Crystal record: Be2TeS (P2/m)

Be2TeS was derived from BeTe (R-3m) by replacing 50% of the Te by S in an ordered pattern.

Method
We optimised the atoms and lattice with plane-wave HSE06+D3 in VASP, keeping the symmetry. For comparison we relaxed it with r2SCAN+D3(BJ) (our DFT code) and the machine-learned potential MACE-MPA-0+D3(BJ).

Computing times, on virtual CPUs of a shared AMD EPYC server
Method | k-points | One run
HSE06+D3 (VASP) | 4×2×2 | not given
r2SCAN+D3(BJ) (our DFT code) | 6×4×4 | 31 s on 1 CPU
mBEEF (VASP) | 6×4×4 | not given
mBJ (VASP) | 6×4×4 | not given
r2SCANh (VASP) | 4×2×2 | not given
MACE-MPA-0+D3(BJ) | n/a | under 1 s on 1 CPU
One run is the wall time to compute the 8-atom cell from scratch, at fixed geometry with those k-points, plus any analysis of its bands, orbitals and charges, which differs between methods. Semilocal runs correct the energies, forces and stresses of HSE06+D3 (VASP) for a coarse k-mesh, and a single run's time leaves them out.

Spin-orbit coupling is left out of the properties listed below, though the crystal holds Te. The formation energy's elemental references include the S8 molecule. HSE06+D3 (VASP): In tests on layered crystals, this functional mostly had a layer's own lattice within 1%, but put the layers 2 to 3% too far apart. The HSE06+D3 k-mesh is coarse, which can put its gap about 0.1 eV off.

Properties
Property | HSE06+D3 | r2SCAN+D3(BJ) | MACE-MPA-0+D3(BJ)
Band gap (eV) | 2.59 | 2.20 | n/a
Formation energy (eV/atom) | n/a | −0.698 | −0.581
Volume per atom (Å³) | 19.57 | 19.42 | 18.97
Bulk modulus (GPa) | n/a | n/a | 35
Harmonic-mean electron mass (m_e) | n/a | 0.480 | n/a

In HSE06+D3 the gap is direct in this ordered cell; the valence edge is mainly Te p; the conduction edge is mainly Be p and Be s.

Stability
At 0 K, HSE06+D3 finds no imaginary vibration at the zone centre. Its HSE06+D3 energy of mixing from BeTe and BeS in the R-3m structure is +41 meV/atom.

Structure
{"space_group": "P2/m (No. 10)", "abc_angstrom": [6.324, 3.696, 6.814], "angles": [90, 100.67, 90], "sites": [["Be", "2m", 0.1576, 0, 0.3872], ["Be", "2n", 0.3741, 0.5, 0.6235], ["Te", "2m", 0.2199, 0, 0.7689], ["S", "2n", 0.2907, 0.5, 0.307]]}